Relaxed structures: Ti3VO8

In Ti3VO8, every V atom was replaced by Nb or Ta. Each began in the structure of Ti3VO8, and the atoms and the lattice relaxed within its symmetry.

Ti3VO8 (Immm), spin-polarized, relaxed in PBEsol (GPAW):
{"group": "Immm", "cell": {"a": 5.843, "b": 6.47, "c": 6.499}, "sites": [["O", "4g", 0, 0.1986, 0], ["O", "4h", 0, 0.303, 0.5], ["O", "8m", 0.2446, 0.5, 0.1949], ["Ti", "2c", 0, 0, 0.5], ["Ti", "4e", 0.2496, 0.5, 0.5], ["V", "2d", 0, 0.5, 0]]}

Ti3NbO8 (Immm), held on the lattice of Ti3VO8, relaxed in PBEsol (GPAW):
{"group": "Immm", "cell": {"a": 5.843, "b": 6.47, "c": 6.498}, "sites": [["Nb", "2d", 0, 0.5, 0], ["O", "4g", 0, 0.1967, 0], ["O", "4h", 0, 0.3025, 0.5], ["O", "8m", 0.2471, 0, 0.2997], ["Ti", "2c", 0, 0, 0.5], ["Ti", "4e", 0.2465, 0.5, 0.5]]}
